Relaxed structures: GeTe

In strained GeTe, one Ge atom in 16 was replaced by In or Au. All runs used one cell of 32 atoms, in which the atoms and the lattice normal to the strained plane relaxed.

GeTe (R3m), under -1.5% of biaxial strain in the (0001) plane, relaxed in PBE (CP2K) (doubtful: it relaxed to a cell whose proportions differ from the given one's by over 8%):
{"group": "R3m", "cell": {"a": 4.1, "c": 11.7}, "sites": [["Ge", "3a", 0, 0, 0.9909], ["Te", "3a", 0, 0, 0.5301]]}

In substituting for Ge in GeTe (R3m), under -1.5% of biaxial strain in the (0001) plane, 1 in 16, relaxed in PBEsol (VASP):
{"group": "R3m", "cell": {"a": 16.4, "c": 10.686}, "sites": [["Ge", "9b", 0.0832, 0.1665, 0.6658], ["Ge", "9b", 0.1664, 0.0832, 0.3315], ["Ge", "9b", 0.1669, 0.3338, 0.3353], ["Ge", "18c", 0.083, 0.4156, 0.6639], ["In", "3a", 0, 0, 0.0049], ["Te", "3a", 0, 0, 0.5226], ["Te", "9b", 0.0838, 0.1676, 0.1899], ["Te", "9b", 0.1668, 0.3337, 0.8556], ["Te", "9b", 0.1724, 0.0862, 0.8505], ["Te", "18c", 0.0844, 0.4165, 0.1899]]}

In substituting for Ge in GeTe (R3m), under -1.5% of biaxial strain in the (0001) plane, 1 in 16, relaxed in PBE (CP2K) (doubtful: it relaxed to a cell whose proportions differ from the given one's by over 8%):
{"group": "R3m", "cell": {"a": 16.4, "c": 11.825}, "sites": [["Ge", "9b", 0.0831, 0.1662, 0.6583], ["Ge", "9b", 0.1665, 0.0833, 0.3221], ["Ge", "9b", 0.167, 0.3339, 0.3271], ["Ge", "18c", 0.0831, 0.4156, 0.655], ["In", "3a", 0, 0, 0.0048], ["Te", "3a", 0, 0, 0.531], ["Te", "9b", 0.0832, 0.1663, 0.1959], ["Te", "9b", 0.1668, 0.3337, 0.8624], ["Te", "9b", 0.1719, 0.0859, 0.8605], ["Te", "18c", 0.085, 0.4165, 0.1986]]}

Au substituting for Ge in GeTe (R3m), under -1.5% of biaxial strain in the (0001) plane, 1 in 16, relaxed in PBEsol (VASP):
{"group": "R3m", "cell": {"a": 16.4, "c": 10.497}, "sites": [["Au", "3a", 0, 0, 0.9998], ["Ge", "9b", 0.0008, 0.5004, 0.0037], ["Ge", "9b", 0.0837, 0.1674, 0.6687], ["Ge", "9b", 0.1647, 0.0824, 0.3335], ["Ge", "18c", 0.0839, 0.4155, 0.6656], ["Te", "3a", 0, 0, 0.5222], ["Te", "9b", 0.081, 0.162, 0.1835], ["Te", "9b", 0.167, 0.334, 0.8541], ["Te", "9b", 0.1677, 0.0839, 0.852], ["Te", "18c", 0.0838, 0.4158, 0.189]]}

Au substituting for Ge in GeTe (R3m), under -1.5% of biaxial strain in the (0001) plane, 1 in 16, relaxed in PBE (CP2K) (doubtful: it relaxed to a cell whose proportions differ from the given one's by over 8%):
{"group": "R3m", "cell": {"a": 16.4, "c": 11.575}, "sites": [["Au", "3a", 0, 0, 0.9963], ["Ge", "9b", 0.0017, 0.5009, 0.9952], ["Ge", "9b", 0.0831, 0.1663, 0.661], ["Ge", "9b", 0.1654, 0.0827, 0.3237], ["Ge", "18c", 0.084, 0.4154, 0.6559], ["Te", "3a", 0, 0, 0.5313], ["Te", "9b", 0.0808, 0.1616, 0.1902], ["Te", "9b", 0.167, 0.3339, 0.8618], ["Te", "9b", 0.1684, 0.0842, 0.8631], ["Te", "18c", 0.0851, 0.4165, 0.198]]}
